Crystal record: Nb4S5Te3 (Cm)

This crystal was modelled from W4S5Te3 (Cm; itself made from WS2 by substitution) by replacing W by Nb.

PBE+D3(BJ): plane-wave DFT, gave the structure

Computing times, on virtual CPUs of a shared Intel Xeon (Granite Rapids) server
Method | k-points | One run
PBE+D3(BJ) | 9×6×9 | 3.2 min on 4 CPUs
r2SCAN+D3(BJ) | 9×6×9 | 11 min on 4 CPUs
HSE06 | 5×3×5 | 6.5 min on 8 CPUs
One run is the wall time to compute the 12-atom cell from scratch, at fixed geometry with those k-points, plus any analysis of its bands, orbitals and charges, which differs between methods.

The density of states is a broadened average over interpolated bands, and can be 20% or more from the value at the Fermi level itself. The formation energy's elemental references include the S8 molecule.

The crystal is monoclinic (Cm). Its primitive cell in POSCAR format:
Nb4S5Te3
1.0
-3.3577 0 0
0 5.8877 -0.1615
1.6788 -1.9111 -12.8338
S Te Nb
5 3 4
Direct
0.5666 0.871 0.1331
0.9358 0.6295 0.8716
0.32 0.0662 0.64
0.4387 0.1251 0.8774
0.1802 0.4343 0.3605
0.7993 0.5492 0.5987
0.7049 0.953 0.4098
0.0473 0.3695 0.0945
0.6249 0.2286 0.2498
0.879 0.263 0.758
0.1252 0.7453 0.2503
0.3782 0.7653 0.7563

Property | PBE+D3(BJ)
Formation energy (eV/atom) | −0.909
Volume per atom (Å³) | 21.23
Density of states within 0.4 eV of E_F (states/eV per atom) | 0.69

It has no band gap in PBE+D3(BJ), and the states at the Fermi level are mainly Nb d.